Relaxed structures: MgCd2SSe2

In MgCd2SSe2, every Cd atom was replaced by Zn or Hg. Each began in the structure of MgCd2SSe2, and the atoms and the lattice relaxed within its symmetry.

MgZn2SSe2 (Immm), unstable to distortion according to a learned potential, relaxed in PBEsol (Quantum ESPRESSO):
{"group": "Immm", "cell": {"a": 3.723, "b": 5.203, "c": 11.172}, "sites": [["Mg", "2c", 0, 0, 0.5], ["S", "2b", 0, 0.5, 0.5], ["Se", "4j", 0, 0.5, 0.1739], ["Zn", "4i", 0, 0, 0.1566]]}

MgZn2SSe2 (Immm), unstable to distortion according to a learned potential, relaxed in HSE06 (our DFT code):
{"group": "Immm", "cell": {"a": 3.758, "b": 5.248, "c": 11.273}, "sites": [["Mg", "2c", 0, 0, 0.5], ["S", "2b", 0, 0.5, 0.5], ["Se", "4j", 0, 0.5, 0.1719], ["Zn", "4i", 0, 0, 0.1574]]}

MgHg2SSe2 (Immm), unstable to distortion according to a learned potential, relaxed in PBEsol (Quantum ESPRESSO):
{"group": "Immm", "cell": {"a": 3.955, "b": 5.442, "c": 11.961}, "sites": [["Hg", "4i", 0, 0, 0.1585], ["Mg", "2c", 0, 0, 0.5], ["S", "2b", 0, 0.5, 0.5], ["Se", "4j", 0, 0.5, 0.1583]]}

MgHg2SSe2 (Immm), unstable to distortion according to a learned potential, relaxed in HSE06 (our DFT code):
{"group": "Immm", "cell": {"a": 3.982, "b": 5.467, "c": 12.085}, "sites": [["Hg", "4i", 0, 0, 0.1581], ["Mg", "2c", 0, 0, 0.5], ["S", "2b", 0, 0.5, 0.5], ["Se", "4j", 0, 0.5, 0.1574]]}

MgHg2SSe2 (Immm), held on the lattice of MgCd2SSe2, relaxed in r2SCAN (our DFT code):
{"group": "Immm", "cell": {"a": 3.922, "b": 5.537, "c": 11.798}, "sites": [["Hg", "4i", 0, 0, 0.1597], ["Mg", "2c", 0, 0, 0.5], ["S", "2b", 0, 0.5, 0.5], ["Se", "4j", 0, 0.5, 0.1576]]}

MgHg2SSe2 (Immm), held on the lattice of MgCd2SSe2, relaxed in PBEsol (Quantum ESPRESSO):
{"group": "Immm", "cell": {"a": 3.898, "b": 5.495, "c": 11.705}, "sites": [["Hg", "4i", 0, 0, 0.1594], ["Mg", "2c", 0, 0, 0.5], ["S", "2b", 0, 0.5, 0.5], ["Se", "4j", 0, 0.5, 0.159]]}

MgHg2SSe2 (Immm), held on the lattice of MgCd2SSe2, relaxed in HSE06 (our DFT code):
{"group": "Immm", "cell": {"a": 3.92, "b": 5.534, "c": 11.796}, "sites": [["Hg", "4i", 0, 0, 0.1595], ["Mg", "2c", 0, 0, 0.5], ["S", "2b", 0, 0.5, 0.5], ["Se", "4j", 0, 0.5, 0.1586]]}
